Relaxed structures: Ga3Al3N2P4

In Ga3Al3N2P4, one Ga atom in 6 (next to 3 N) was replaced by Ge or Pb. All runs used one cell of 24 atoms, in which the atoms and the lattice relaxed.

Ge substituting for Ga (next to 3 N) in Ga3Al3N2P4 (Pm), 1 in 6, relaxed in r2SCAN (VASP):
24
Lattice="6.2469 3.6738 0.0288 -6.2469 3.6738 -0.0288 0.041 3.6738 8.813" pbc="T T T"
P -2.98 5.486 2.042
P 3.267 5.536 2.07
P -0.05 3.674 2.302
P -0.124 7.348 2.35
Ga -4.15 3.674 2.795
Ga 2.17 3.674 2.805
Ga -1.048 5.472 3.322
Ga 5.199 5.55 3.351
P 2.173 3.674 5.137
P 2.092 7.348 5.146
N -1.012 5.376 5.311
N 5.235 5.645 5.34
Al 0.824 5.483 5.808
Al 0.824 9.213 5.808
Ga -1.905 3.674 5.949
Ge -1.8 7.348 5.936
N -2.007 7.348 7.949
N 4.228 7.348 8.013
P 1.041 5.498 8.116
P 1.041 9.198 8.116
Al -2.83 5.484 8.505
Al 3.417 5.538 8.534
Al -0.233 7.348 8.756
Al 5.982 7.348 8.822

Ge substituting for Ga (next to 3 N) in Ga3Al3N2P4 (Pm), 1 in 6, relaxed in PBEsol (VASP):
24
Lattice="6.2352 3.6662 0.0413 -6.2352 3.6662 -0.0413 0.0587 3.6662 8.7794" pbc="T T T"
P -2.948 5.471 2.014
P 3.288 5.528 2.055
P -0.048 3.666 2.317
P -0.118 7.332 2.348
Ga -4.13 3.666 2.757
Ga 2.182 3.666 2.773
Ga -1.04 5.469 3.329
Ga 5.195 5.529 3.37
P 2.175 3.666 5.108
P 2.112 7.332 5.12
N -1.022 5.41 5.314
N 5.213 5.589 5.355
Al 0.832 5.481 5.798
Al 0.832 9.184 5.798
Ga -1.886 3.666 5.926
Ge -1.8 7.332 5.896
N -1.992 7.332 7.885
N 4.228 7.332 7.977
P 1.06 5.487 8.109
P 1.06 9.178 8.109
Al -2.791 5.475 8.439
Al 3.444 5.524 8.48
Al -0.232 7.332 8.734
Al 5.973 7.332 8.806

Pb substituting for Ga (next to 3 N) in Ga3Al3N2P4 (Pm), 1 in 6, relaxed in r2SCAN (VASP):
24
Lattice="6.3182 3.6963 -0.0021 -6.3182 3.6963 0.0021 -0.0033 3.6963 8.9709" pbc="T T T"
P -3.043 5.52 2.144
P 3.275 5.569 2.142
P -0.031 3.696 2.271
P -0.136 7.393 2.388
Ga 2.171 3.696 2.83
Ga -4.223 3.696 2.903
Ga -1.04 5.459 3.329
Ga 5.278 5.63 3.326
P 2.041 3.696 5.136
P 2.086 7.393 5.244
N -0.963 5.254 5.302
N 5.356 5.835 5.3
Al 0.814 5.5 5.901
Al 0.814 9.286 5.901
Pb -1.836 7.393 6.011
Ga -1.947 3.696 6.071
N 4.239 7.393 8.148
P 0.995 5.533 8.233
P 0.995 9.252 8.233
N -2.123 7.393 8.366
Al -2.929 5.548 8.759
Al -2.929 9.237 8.759
Al -0.286 7.393 8.925
Al 6.006 7.393 8.94

Pb substituting for Ga (next to 3 N) in Ga3Al3N2P4 (Pm), 1 in 6, relaxed in PBEsol (VASP):
24
Lattice="6.3037 3.6933 0.0074 -6.3037 3.6933 -0.0074 0.0102 3.6933 8.939" pbc="T T T"
P -3.013 5.508 2.123
P 3.29 5.572 2.131
P -0.02 3.693 2.266
P -0.143 7.387 2.396
Ga 2.188 3.693 2.802
Ga -4.211 3.693 2.876
Ga -1.028 5.448 3.334
Ga 5.276 5.632 3.341
P 2.051 3.693 5.108
P 2.091 7.387 5.226
N -0.965 5.247 5.293
N 5.339 5.833 5.301
Al 0.818 5.496 5.887
Al 0.818 9.277 5.887
Pb -1.818 7.387 5.978
Ga -1.939 3.693 6.051
N 4.228 7.387 8.115
P 1.006 5.525 8.221
P 1.006 9.248 8.221
N -2.117 7.387 8.313
Al -2.901 5.539 8.705
Al -2.901 9.234 8.705
Al -0.284 7.387 8.888
Al 5.99 7.387 8.932
